Relaxed structures: Cd3Zn4S6Se

In Cd3Zn4S6Se, every Zn atom was replaced by Be or Mg. Each began in the structure of Cd3Zn4S6Se, and the atoms and the lattice relaxed within its symmetry.

Cd3Zn4S6Se (R3m), relaxed in PBEsol (our DFT code):
{"group": "R3m", "cell": {"a": 3.945, "c": 68.328}, "sites": [["Cd", "3a", 0, 0, 0.2851], ["Cd", "3a", 0, 0, 0.7136], ["Cd", "3a", 0, 0, 0.8567], ["S", "3a", 0, 0, 0.2484], ["S", "3a", 0, 0, 0.3947], ["S", "3a", 0, 0, 0.5378], ["S", "3a", 0, 0, 0.6769], ["S", "3a", 0, 0, 0.8199], ["S", "3a", 0, 0, 0.9662], ["Se", "3a", 0, 0, 0.1074], ["Zn", "3a", 0, 0, 0.0001], ["Zn", "3a", 0, 0, 0.1431], ["Zn", "3a", 0, 0, 0.4285], ["Zn", "3a", 0, 0, 0.5716]]}

Cd3Zn4S6Se (R3m), relaxed in optPBE-vdW (VASP):
{"group": "R3m", "cell": {"a": 4.032, "c": 69.802}, "sites": [["Cd", "3a", 0, 0, 0.2852], ["Cd", "3a", 0, 0, 0.7137], ["Cd", "3a", 0, 0, 0.8567], ["S", "3a", 0, 0, 0.2484], ["S", "3a", 0, 0, 0.3947], ["S", "3a", 0, 0, 0.5378], ["S", "3a", 0, 0, 0.6769], ["S", "3a", 0, 0, 0.8199], ["S", "3a", 0, 0, 0.9662], ["Se", "3a", 0, 0, 0.1074], ["Zn", "3a", 0, 0, 0], ["Zn", "3a", 0, 0, 0.143], ["Zn", "3a", 0, 0, 0.4284], ["Zn", "3a", 0, 0, 0.5715]]}

Cd3Be4S6Se (R3m), relaxed in PBEsol (our DFT code):
{"group": "R3m", "cell": {"a": 3.713, "c": 65.89}, "sites": [["Be", "3a", 0, 0, 0.4293], ["Be", "3a", 0, 0, 0.5701], ["Be", "3a", 0, 0, 0.8589], ["Be", "3a", 0, 0, 0.9997], ["Cd", "3a", 0, 0, 0.1453], ["Cd", "3a", 0, 0, 0.2861], ["Cd", "3a", 0, 0, 0.7157], ["S", "3a", 0, 0, 0.0309], ["S", "3a", 0, 0, 0.1829], ["S", "3a", 0, 0, 0.3237], ["S", "3a", 0, 0, 0.4605], ["S", "3a", 0, 0, 0.6013], ["S", "3a", 0, 0, 0.7533], ["Se", "3a", 0, 0, 0.8923]]}

Cd3Be4S6Se (R3m), relaxed in optPBE-vdW (VASP):
{"group": "R3m", "cell": {"a": 3.771, "c": 67.129}, "sites": [["Be", "3a", 0, 0, 0.4295], ["Be", "3a", 0, 0, 0.5701], ["Be", "3a", 0, 0, 0.8592], ["Be", "3a", 0, 0, 0.9998], ["Cd", "3a", 0, 0, 0.1454], ["Cd", "3a", 0, 0, 0.286], ["Cd", "3a", 0, 0, 0.7157], ["S", "3a", 0, 0, 0.0306], ["S", "3a", 0, 0, 0.1831], ["S", "3a", 0, 0, 0.3237], ["S", "3a", 0, 0, 0.4603], ["S", "3a", 0, 0, 0.6009], ["S", "3a", 0, 0, 0.7534], ["Se", "3a", 0, 0, 0.8923]]}

Cd3Mg4S6Se (R3m), relaxed in PBEsol (our DFT code):
{"group": "R3m", "cell": {"a": 4.081, "c": 69.757}, "sites": [["Cd", "3a", 0, 0, 0.1422], ["Cd", "3a", 0, 0, 0.2869], ["Cd", "3a", 0, 0, 0.7145], ["Mg", "3a", 0, 0, 0.0002], ["Mg", "3a", 0, 0, 0.4279], ["Mg", "3a", 0, 0, 0.5725], ["Mg", "3a", 0, 0, 0.8556], ["S", "3a", 0, 0, 0.0352], ["S", "3a", 0, 0, 0.1784], ["S", "3a", 0, 0, 0.323], ["S", "3a", 0, 0, 0.4629], ["S", "3a", 0, 0, 0.6076], ["S", "3a", 0, 0, 0.7507], ["Se", "3a", 0, 0, 0.8925]]}

Cd3Mg4S6Se (R3m), relaxed in optPBE-vdW (VASP):
{"group": "R3m", "cell": {"a": 4.133, "c": 70.87}, "sites": [["Cd", "3a", 0, 0, 0.2853], ["Cd", "3a", 0, 0, 0.7132], ["Cd", "3a", 0, 0, 0.8575], ["Mg", "3a", 0, 0, 0.1441], ["Mg", "3a", 0, 0, 0.4278], ["Mg", "3a", 0, 0, 0.5721], ["Mg", "3a", 0, 0, 0.9999], ["S", "3a", 0, 0, 0.249], ["S", "3a", 0, 0, 0.3931], ["S", "3a", 0, 0, 0.5374], ["S", "3a", 0, 0, 0.6768], ["S", "3a", 0, 0, 0.8211], ["S", "3a", 0, 0, 0.9652], ["Se", "3a", 0, 0, 0.1075]]}
